Computed properties of Sc2Pd8Zn2InGa3 (Immm)

This crystal was modelled from ScPd4ZnGa2 (P4/mmm) by rearranging the Sc and Ga atoms into a pattern of space group Immm, then replacing 25% of the Ga by In in an ordered pattern.

Structure relaxed by r2SCAN in the program VASP. Relaxed separately: PBEsol (Quantum ESPRESSO) and the machine-learned potential MACE-MPA-0.

Computing times, on virtual CPUs of a shared Intel Xeon server
Method | k-points | One run
r2SCAN (VASP) | 5×5×5 | not given
PBEsol (Quantum ESPRESSO) | 5×5×5 | 3.9 min on 16 CPUs
MACE-MPA-0 | n/a | under 1 s on 1 CPU
One run is the wall time to compute the 16-atom cell from scratch, at fixed geometry with those k-points, plus any analysis of its bands, orbitals and charges, which differs between methods.

The density of states is a broadened average over interpolated bands, and can be 20% or more from the value at the Fermi level itself.

Method | Formation energy (eV/atom) | Volume per atom (Å³) | Bulk modulus (GPa) | Density of states within 0.4 eV of E_F (states/eV per atom)
r2SCAN | −0.702 | 15.53 | n/a | 0.35
PBEsol | −0.710 | 15.16 | n/a | 0.37
MACE-MPA-0 | −0.681 | 15.89 | 117 | n/a

It has no band gap in r2SCAN.

At 0 K, MACE-MPA-0 finds no imaginary vibration in a supercell of 64 atoms. Its r2SCAN energy of mixing from ScPd4ZnGa2 and ScPd4ZnIn2 in the Immm structure is +4 meV/atom.

The crystal is orthorhombic (Immm). Its primitive cell in fractional coordinates:
a, b, c = 6.221, 6.404, 7.669 Å; α, β, γ = 114.68°, 113.93°, 90°
Sc 0 0 0
Sc 0 0.5 0
In 0.5 0.5 0
Zn 0.2409 0.7409 0.4817
Zn 0.7591 0.2591 0.5183
Ga 0.2448 0.2448 0.4895
Ga 0.7552 0.7552 0.5105
Ga 0.5 0 0
Pd 0.3868 0.89 0.2636
Pd 0.8767 0.3736 0.2636
Pd 0.6132 0.11 0.7364
Pd 0.1233 0.6264 0.7364
Pd 0.8767 0.89 0.2636
Pd 0.3868 0.3736 0.2636
Pd 0.1233 0.11 0.7364
Pd 0.6132 0.6264 0.7364